Crystal record: VNiIrPt (Pmmm)

This crystal was modelled from VFeIrPt (Pmmm) by replacing Fe by Ni.

How was it computed?
Structure relaxed by PBEsol in our DFT code. Relaxed separately: the machine-learned potential MACE-MPA-0 and r2SCAN (our DFT code).

Computing times, on virtual CPUs of a shared AMD EPYC server
Method | k-points | One run
PBEsol (our DFT code) | 9×9×9 | 37 s on 1 CPU
r2SCAN (our DFT code) | 9×9×9 | 37 s on 1 CPU
MACE-MPA-0 | n/a | under 1 s on 1 CPU
PBEsol+DMFT (w2dynamics) | 14×12×12 | not given
One run is the wall time to compute the 4-atom cell from scratch, at fixed geometry with those k-points, plus any analysis of its bands, orbitals and charges, which differs between methods. DMFT's k-points and times are for primitive cells, which can have fewer atoms, and one run covers its bands and all the iterations of its loop.

The Fermi velocity is from interpolated bands, which at times puts it 10 to 20% too low. The density of states is a broadened average over interpolated bands, and can be 20% or more from the value at the Fermi level itself. The spins were started parallel, and another order may lie lower.

Where are the atoms?
The crystal is orthorhombic (Pmmm). Its primitive cell in fractional coordinates:
a, b, c = 3.609, 3.749, 3.85 Å; α, β, γ = 90°, 90°, 90°
V 0 0 0
Ni 0 0.5 0.5
Ir 0.5 0.5 0
Pt 0.5 0 0.5

What does the calculation predict?
Formation energy (eV/atom): PBEsol gives −0.384, MACE-MPA-0 gives −0.394
Spin moment per atom (μB): PBEsol gives 0.07, r2SCAN gives 0.33
Volume per atom (Å³): PBEsol gives 13.02, MACE-MPA-0 gives 13.53
Bulk modulus (GPa): PBEsol gives 287, MACE-MPA-0 gives 270
Density of states at E_F (states/eV per atom): PBEsol gives 1.08, r2SCAN gives 0.76
Shear modulus (GPa): PBEsol gives 141, MACE-MPA-0 gives 147
Debye temperature from elasticity (K): PBEsol gives 422, MACE-MPA-0 gives 432
Highest phonon at Γ (cm⁻¹): PBEsol gives 238, MACE-MPA-0 gives 219
Mean Fermi velocity (10⁵ m/s): PBEsol gives 2.3, r2SCAN gives 3.5

It has no band gap in PBEsol, and the states at the Fermi level are mainly V d and Ni d. r2SCAN-L in the program VASP has no result, as it failed a test of convergence. The hybrid HSE06 in our DFT code has no result, as its electronic state failed the program's own checks. Dynamical mean-field theory (PBEsol+DMFT in w2dynamics; U = 8.5 eV and J = 0.93 eV on Ni d; U = 4.9 eV and J = 0.64 eV on V d) describes the paramagnet at 600 K. Such results depend on U and J. The paramagnet is a Fermi liquid. It has a mass enhancement of 1.4 and no large unscreened d moment.

What is known of its stability?
At 0 K, PBEsol finds no imaginary vibration at the zone centre.